Relaxed structures: Sb2POCl

Films of Sb2POCl with (100) faces were cut to different thicknesses. Each has the bulk's composition, and bare surfaces. Indices refer to the conventional cell of the ordered crystal (P4/nmm). The in-plane lattice was held at the bulk's, and all atoms relaxed.

The (100) surface of Sb2POCl (P4/nmm), 3.9 Å film, relaxed in PBEsol (Quantum ESPRESSO):
10
Lattice="3.8792 0 0 0 13.6166 0 0 0 14.941" pbc="T T F"
Cl 1.94 4.423 6.124
Sb 1.94 0.941 6.225
O 0 7.094 6.6
P 1.94 12.092 7.103
Sb 1.94 8.149 7.199
Sb 0 5.467 7.742
P 0 1.525 7.838
O 1.94 6.522 8.341
Sb 0 12.675 8.716
Cl 0 9.194 8.817

The (100) surface of Sb2POCl (P4/nmm), 5.8 Å film, relaxed in PBEsol (Quantum ESPRESSO):
15
Lattice="3.8792 0 0 0 13.6166 0 0 0 16.882" pbc="T T F"
Sb 1.94 1.108 6.517
Cl 1.94 4.464 6.621
P 1.94 12.313 6.593
O 0 6.845 6.656
Sb 1.94 7.738 6.653
P 0 1.491 8.441
Sb 0 5.352 8.441
O 1.94 6.821 8.441
Cl 0 9.421 8.441
Sb 0 12.488 8.441
O 0 6.845 10.226
Sb 1.94 7.738 10.229
Cl 1.94 4.464 10.261
P 1.94 12.313 10.289
Sb 1.94 1.108 10.365

The (100) surface of Sb2POCl (P4/nmm), 7.8 Å film, relaxed in PBEsol (Quantum ESPRESSO):
20
Lattice="3.8792 0 0 0 13.6166 0 0 0 18.823" pbc="T T F"
Sb 1.94 1.376 5.952
Cl 1.94 4.817 6.243
O 0 7.354 6.649
P 1.94 12.486 6.675
Sb 1.94 8.398 7.043
P 0 1.91 7.586
Sb 0 5.768 7.924
Sb 0 13.038 8.291
O 1.94 6.959 8.426
Cl 0 9.636 8.627
Cl 1.94 3.981 10.196
O 0 6.657 10.397
Sb 1.94 0.579 10.532
Sb 1.94 7.848 10.899
P 1.94 11.707 11.237
Sb 0 5.219 11.78
P 0 1.131 12.148
O 1.94 6.263 12.174
Cl 0 8.799 12.58
Sb 0 12.24 12.871
